Relaxed structures: PtPd2Te6

One point defect at a time was put into PtPd2Te6: Pt vacancy; O interstitial; C interstitial. The perfect cell has 36 atoms. Its lattice was held, and the atoms relaxed.

PtPd2Te6 (P-3m1), relaxed in r2SCAN:
{"group": "P-3m1", "cell": {"a": 4.068, "c": 15.844}, "sites": [["Pd", "2c", 0, 0, 0.3342], ["Pt", "1a", 0, 0, 0], ["Te", "2d", "1/3", "2/3", 0.0858], ["Te", "2d", "1/3", "2/3", 0.4211], ["Te", "2d", "1/3", "2/3", 0.7512]]}

PtPd2Te6 (P-3m1), relaxed in PBEsol:
{"group": "P-3m1", "cell": {"a": 4.047, "c": 15.251}, "sites": [["Pd", "2c", 0, 0, 0.3339], ["Pt", "1a", 0, 0, 0], ["Te", "2d", "1/3", "2/3", 0.0885], ["Te", "2d", "1/3", "2/3", 0.423], ["Te", "2d", "1/3", "2/3", 0.7537]]}

A neutral Pt vacancy in PtPd2Te6 (P-3m1), 36-atom cell, relaxed in r2SCAN:
{"group": "P-3m1", "cell": {"a": 8.136, "c": 15.844}, "sites": [["Pd", "2c", 0, 0, 0.3331], ["Pd", "6i", 0.0025, 0.5012, 0.6675], ["Pt", "3e", 0, 0.5, 0], ["Te", "2d", "1/3", "2/3", 0.2334], ["Te", "2d", "1/3", "2/3", 0.5723], ["Te", "2d", "1/3", "2/3", 0.9147], ["Te", "6i", 0.1676, 0.3351, 0.7515], ["Te", "6i", 0.1704, 0.3407, 0.4163], ["Te", "6i", 0.1731, 0.3463, 0.0894]]}

A neutral Pt vacancy in PtPd2Te6 (P-3m1), 36-atom cell, relaxed in PBEsol:
{"group": "P-3m1", "cell": {"a": 8.094, "c": 15.251}, "sites": [["Pd", "2c", 0, 0, 0.3334], ["Pd", "6i", 0.002, 0.501, 0.6668], ["Pt", "3e", 0, 0.5, 0], ["Te", "2d", "1/3", "2/3", 0.2358], ["Te", "2d", "1/3", "2/3", 0.5728], ["Te", "2d", "1/3", "2/3", 0.912], ["Te", "6i", 0.1672, 0.3343, 0.7537], ["Te", "6i", 0.1692, 0.3385, 0.4195], ["Te", "6i", 0.1708, 0.3415, 0.0904]]}

A neutral O interstitial in PtPd2Te6 (P-3m1), 36-atom cell, relaxed in r2SCAN:
37
Lattice="8.1362 0 0 -4.0681 7.0462 0 0 0 15.8443" pbc="T T T"
Te 3.96 2.399 1.235
Te -0.046 2.391 1.277
Te -2.088 5.891 1.314
Te 1.964 5.873 1.277
O 7.314 0.463 3.741
Te 5.681 1.406 3.833
Te 2.113 1.132 4.049
Te 4.134 4.632 4.049
Te 0.052 4.655 4.029
Pd -1.999 3.465 5.403
Pd 2.08 3.485 5.39
Pd 0.058 7.027 5.403
Pd -3.848 6.907 5.45
Te 0.037 2.271 6.726
Te 2.11 5.86 6.726
Te 4.079 2.33 6.831
Te -1.911 5.789 6.841
Te 6.125 1.149 9.191
Te 2.063 1.153 9.214
Te 0.018 4.675 9.225
Te 4.091 4.665 9.214
Pd 2.052 3.501 10.587
Pd 6.117 3.496 10.58
Pd -4.057 7.028 10.57
Pd 0.02 7.029 10.58
Te 0.006 2.331 11.923
Te 4.083 2.328 11.938
Te -2.028 5.856 11.906
Te 2.042 5.857 11.923
Te 1.968 1.194 14.423
Te 6.054 1.19 14.437
Te -0.093 4.739 14.401
Te 4.008 4.727 14.423
Pt 1.941 3.565 15.731
Pt 4.003 0.02 15.779
Pt 8.083 0.019 15.796
Pt 6.042 3.551 15.779

A neutral O interstitial in PtPd2Te6 (P-3m1), 36-atom cell, relaxed in PBEsol:
37
Lattice="8.0937 0 0 -4.0469 7.0094 0 0 0 15.2509" pbc="T T T"
Te 3.938 2.387 1.238
Te -0.027 2.37 1.294
Te 1.97 5.829 1.294
Te -2.063 5.852 1.339
O 7.298 0.448 3.522
Te 5.647 1.401 3.643
Te 2.091 1.14 3.825
Te 0.037 4.64 3.816
Te 4.094 4.61 3.825
Pd 2.052 3.476 5.155
Pd 6.097 3.456 5.175
Pd -3.838 6.877 5.229
Pd 0.045 6.993 5.175
Te 0.027 2.268 6.488
Te 2.086 5.834 6.488
Te 4.038 2.329 6.579
Te -1.909 5.763 6.587
Te 2.047 1.148 8.847
Te 6.087 1.147 8.826
Te 4.066 4.644 8.847
Te 0.027 4.645 8.857
Pd 2.042 3.482 10.202
Pd 6.081 3.48 10.193
Pd 0.016 6.994 10.193
Pd 4.05 6.996 10.185
Te 0.002 2.323 11.516
Te 4.061 2.317 11.531
Te -2.026 5.831 11.498
Te 2.026 5.828 11.516
Te -0.085 4.71 13.847
Te 1.974 1.178 13.863
Te 6.041 1.173 13.883
Te 4.004 4.693 13.863
Pt 3.997 0.011 15.217
Pt 8.06 0.008 15.229
Pt 1.935 3.544 15.156
Pt 6.025 3.524 15.217

A neutral C interstitial in PtPd2Te6 (P-3m1), 36-atom cell, relaxed in r2SCAN:
{"group": "P3m1", "cell": {"a": 8.136, "c": 15.844}, "sites": [["C", "1a", 0, 0, 0.2778], ["Pd", "1a", 0, 0, 0.406], ["Pd", "1a", 0, 0, 0.662], ["Pd", "3d", 0.0058, 0.5029, 0.3254], ["Pd", "3d", 0.5021, 0.0041, 0.6652], ["Pt", "1a", 0, 0, 0.9923], ["Pt", "3d", 0.5004, 0.0008, 0.993], ["Te", "1b", "1/3", "2/3", 0.2375], ["Te", "1b", "1/3", "2/3", 0.578], ["Te", "1b", "1/3", "2/3", 0.9085], ["Te", "1c", "2/3", "1/3", 0.08], ["Te", "1c", "2/3", "1/3", 0.4095], ["Te", "1c", "2/3", "1/3", 0.7532], ["Te", "3d", 0.1664, 0.3328, 0.7469], ["Te", "3d", 0.1668, 0.3336, 0.0777], ["Te", "3d", 0.1848, 0.3697, 0.4239], ["Te", "3d", 0.308, 0.154, 0.2384], ["Te", "3d", 0.3343, 0.1672, 0.9071], ["Te", "3d", 0.3357, 0.1679, 0.5764]]}

A neutral C interstitial in PtPd2Te6 (P-3m1), 36-atom cell, relaxed in PBEsol:
{"group": "P3m1", "cell": {"a": 8.094, "c": 15.251}, "sites": [["C", "1a", 0, 0, 0.2836], ["Pd", "1a", 0, 0, 0.416], ["Pd", "1a", 0, 0, 0.6601], ["Pd", "3d", 0.003, 0.5015, 0.3234], ["Pd", "3d", 0.5023, 0.0047, 0.6651], ["Pt", "1a", 0, 0, 0.9921], ["Pt", "3d", 0.5006, 0.0012, 0.9934], ["Te", "1b", "1/3", "2/3", 0.2328], ["Te", "1b", "1/3", "2/3", 0.579], ["Te", "1b", "1/3", "2/3", 0.9057], ["Te", "1c", "2/3", "1/3", 0.0838], ["Te", "1c", "2/3", "1/3", 0.4121], ["Te", "1c", "2/3", "1/3", 0.7532], ["Te", "3d", 0.1656, 0.3311, 0.749], ["Te", "3d", 0.1667, 0.3333, 0.0802], ["Te", "3d", 0.1859, 0.3719, 0.4233], ["Te", "3d", 0.3111, 0.1556, 0.2377], ["Te", "3d", 0.3342, 0.1671, 0.9047], ["Te", "3d", 0.3377, 0.1688, 0.5727]]}
